Relaxed structures: Ni3Fe

In Ni3Fe, one Ni atom in 24 was replaced by Cu, Pd or Pt. All runs used one cell of 32 atoms, in which the atoms and the lattice relaxed.

Cu substituting for Ni in Ni3Fe (Pm-3m), 1 in 24, spin-polarized, relaxed in PBEsol:
{"group": "P4/mmm", "cell": {"a": 6.992, "c": 6.964}, "sites": [["Cu", "1a", 0, 0, 0], ["Fe", "4j", 0.2522, 0.2522, 0], ["Fe", "4k", 0.25, 0.25, 0.5], ["Ni", "1b", 0, 0, 0.5], ["Ni", "1c", 0.5, 0.5, 0], ["Ni", "1d", 0.5, 0.5, 0.5], ["Ni", "2e", 0, 0.5, 0.5], ["Ni", "2f", 0, 0.5, 0], ["Ni", "8s", 0, 0.2512, 0.2505], ["Ni", "8t", 0.25, 0.5, 0.2503]]}

Cu substituting for Ni in Ni3Fe (Pm-3m), 1 in 24, spin-polarized, relaxed in r2SCAN:
{"group": "P4/mmm", "cell": {"a": 7.052, "c": 6.998}, "sites": [["Cu", "1a", 0, 0, 0], ["Fe", "4j", 0.2521, 0.2521, 0], ["Fe", "4k", 0.2501, 0.2501, 0.5], ["Ni", "1b", 0, 0, 0.5], ["Ni", "1c", 0.5, 0.5, 0], ["Ni", "1d", 0.5, 0.5, 0.5], ["Ni", "2e", 0, 0.5, 0.5], ["Ni", "2f", 0, 0.5, 0], ["Ni", "8s", 0, 0.2513, 0.2509], ["Ni", "8t", 0.2502, 0.5, 0.2503]]}

Pd substituting for Ni in Ni3Fe (Pm-3m), 1 in 24, spin-polarized, relaxed in PBEsol:
{"group": "P4/mmm", "cell": {"a": 7.012, "c": 7.004}, "sites": [["Fe", "4j", 0.2553, 0.2553, 0], ["Fe", "4k", 0.2502, 0.2502, 0.5], ["Ni", "1b", 0, 0, 0.5], ["Ni", "1c", 0.5, 0.5, 0], ["Ni", "1d", 0.5, 0.5, 0.5], ["Ni", "2e", 0, 0.5, 0.5], ["Ni", "2f", 0, 0.5, 0], ["Ni", "8s", 0, 0.254, 0.2546], ["Ni", "8t", 0.2506, 0.5, 0.2509], ["Pd", "1a", 0, 0, 0]]}

Pd substituting for Ni in Ni3Fe (Pm-3m), 1 in 24, spin-polarized, relaxed in r2SCAN:
{"group": "P4/mmm", "cell": {"a": 7.067, "c": 7.055}, "sites": [["Fe", "4j", 0.2553, 0.2553, 0], ["Fe", "4k", 0.2502, 0.2502, 0.5], ["Ni", "1b", 0, 0, 0.5], ["Ni", "1c", 0.5, 0.5, 0], ["Ni", "1d", 0.5, 0.5, 0.5], ["Ni", "2e", 0, 0.5, 0.5], ["Ni", "2f", 0, 0.5, 0], ["Ni", "8s", 0, 0.2539, 0.2547], ["Ni", "8t", 0.2506, 0.5, 0.251], ["Pd", "1a", 0, 0, 0]]}

Pt substituting for Ni in Ni3Fe (Pm-3m), 1 in 24, spin-polarized, relaxed in PBEsol:
{"group": "P4/mmm", "cell": {"a": 7.014, "c": 7.015}, "sites": [["Fe", "4j", 0.2558, 0.2558, 0], ["Fe", "4k", 0.2503, 0.2503, 0.5], ["Ni", "1b", 0, 0, 0.5], ["Ni", "1c", 0.5, 0.5, 0], ["Ni", "1d", 0.5, 0.5, 0.5], ["Ni", "2e", 0, 0.5, 0.5], ["Ni", "2f", 0, 0.5, 0], ["Ni", "8s", 0, 0.2542, 0.2547], ["Ni", "8t", 0.2506, 0.5, 0.2511], ["Pt", "1a", 0, 0, 0]]}

Pt substituting for Ni in Ni3Fe (Pm-3m), 1 in 24, spin-polarized, relaxed in r2SCAN:
{"group": "P4/mmm", "cell": {"a": 7.067, "c": 7.071}, "sites": [["Fe", "4j", 0.2558, 0.2558, 0], ["Fe", "4k", 0.2503, 0.2503, 0.5], ["Ni", "1b", 0, 0, 0.5], ["Ni", "1c", 0.5, 0.5, 0], ["Ni", "1d", 0.5, 0.5, 0.5], ["Ni", "2e", 0, 0.5, 0.5], ["Ni", "2f", 0, 0.5, 0], ["Ni", "8s", 0, 0.2541, 0.2549], ["Ni", "8t", 0.2505, 0.5, 0.2512], ["Pt", "1a", 0, 0, 0]]}
